Relaxed structures: PdNi

Films of PdNi with (10-10) faces were cut to different thicknesses. Each has the bulk's composition, and bare surfaces. Indices refer to the conventional cell of the ordered crystal (R-3m). On the cubic axes of the simpler crystal in which Ni and Pd aren't told apart, (10-10) is of the type {211}. The in-plane lattice was held at the bulk's, and all atoms relaxed.

The (10-10) surface of PdNi (R-3m), 3.8 Å film, spin-polarized, relaxed in PBEsol (VASP):
10
Lattice="2.652 0 0 0 12.5102 0 0 0 16.0623" pbc="T T F"
Pd 1.326 4.143 6.642
Ni 1.326 10.343 6.714
Pd 0 8.22 7.077
Ni 0 2.106 7.426
Pd 1.326 0 8.031
Ni 1.326 6.255 8.031
Ni 0 10.404 8.636
Pd 0 4.29 8.985
Ni 1.326 2.167 9.348
Pd 1.326 8.367 9.42

The (10-10) surface of PdNi (R-3m), 4.6 Å film, spin-polarized, relaxed in PBEsol (VASP):
12
Lattice="2.652 0 0 0 12.5102 0 0 0 16.8278" pbc="T T F"
Ni 1.326 10.248 6.684
Pd 1.326 4.182 6.792
Pd 0 8.198 7.232
Ni 0 2.142 7.424
Pd 1.326 0.009 7.639
Ni 1.326 6.23 8.197
Ni 0 10.451 8.631
Pd 0 4.161 9.189
Ni 1.326 2.028 9.404
Pd 1.326 8.482 9.596
Pd 0 12.498 10.036
Ni 0 6.432 10.144

The (10-10) surface of PdNi (R-3m), 5.4 Å film, spin-polarized, relaxed in PBEsol (VASP):
14
Lattice="2.652 0 0 0 12.5102 0 0 0 17.5934" pbc="T T F"
Pd 1.326 4.135 6.496
Ni 1.326 10.315 6.811
Ni 0 2.107 7.373
Pd 0 8.27 7.366
Pd 1.326 0.035 7.824
Ni 1.326 6.242 8.114
Pd 0 4.17 8.797
Ni 0 10.425 8.797
Ni 1.326 2.098 9.479
Pd 1.326 8.305 9.769
Pd 0 0.07 10.228
Ni 0 6.233 10.221
Ni 1.326 10.535 10.783
Pd 1.326 4.205 11.097

The (10-10) surface of PdNi (R-3m), 6.1 Å film, spin-polarized, relaxed in PBEsol (VASP):
16
Lattice="2.652 0 0 0 12.5102 0 0 0 18.3589" pbc="T T F"
Pd 1.326 4.075 6.707
Pd 0 7.895 6.902
Ni 1.326 10.032 7.101
Ni 0 2.025 7.358
Pd 1.326 12.436 7.891
Ni 1.326 6.102 8.144
Ni 0 10.526 8.994
Pd 0 4.132 9.097
Pd 1.326 8.379 9.262
Ni 1.326 1.984 9.365
Ni 0 6.408 10.215
Pd 0 0.074 10.468
Ni 1.326 10.486 11
Ni 0 2.478 11.258
Pd 1.326 4.615 11.457
Pd 0 8.435 11.652
